Computed properties of GaSc2AlN4 (Pm)

This crystal was derived from GaAl3N4 (Pm; itself made from AlN by substitution) by replacing 66.7% of the Al by Sc in an ordered pattern.

The geometry is from PBE (Quantum ESPRESSO, 50 Ry cutoff) under symmetry constraints. Single-point runs followed with LAK (VASP). Values from the machine-learned potential PET-OMat-S follow a separate relaxation.

Computing times, on virtual CPUs of a shared server
Method | k-points | One run
PBE (Quantum ESPRESSO) | 5×8×5 | 3.9 min on 2 CPUs
LAK (VASP) | 5×8×5 | not given
PET-OMat-S | n/a | under 1 s on 1 CPU
One run is the wall time to compute the 8-atom cell from scratch, at fixed geometry with those k-points, plus any analysis of its bands, orbitals and charges, which differs between methods.

The crystal is monoclinic (Pm). Its primitive cell in POSCAR format:
GaSc2AlN4
1.0
5.1278 0 0.0035
0 3.3547 0
-0.0005 0 5.9253
N Sc Al Ga
4 2 1 1
Direct
0.0987 0 0.827
0.6189 0.5 0.6408
0.132 0.5 0.3511
0.5954 0 0.1816
0.5154 0 0.8253
0.0143 0 0.1767
0.5028 0.5 0.3368
0.0026 0.5 0.6608

Sc has 4 N at 2.06 to 2.15 Å; Al has 4 N at 1.90 to 1.97 Å; Ga has 4 N at 1.95 to 2.01 Å.

Property | Method and value
Band gap (eV) | PBE gives 2.68, LAK gives 3.42
Formation energy (eV/atom) | PBE gives −1.244, PET-OMat-S gives −1.297
Volume per atom (Å³) | PBE gives 12.74, PET-OMat-S gives 12.76
Bulk modulus (GPa) | PET-OMat-S gives 149
Harmonic-mean electron mass (m_e) | PBE gives 0.342
Harmonic-mean hole mass (m_e) | PBE gives 1.71

In PBE the gap is indirect; the valence edge is mainly N p.

At 0 K, PET-OMat-S finds no imaginary vibration in a supercell of 32 atoms.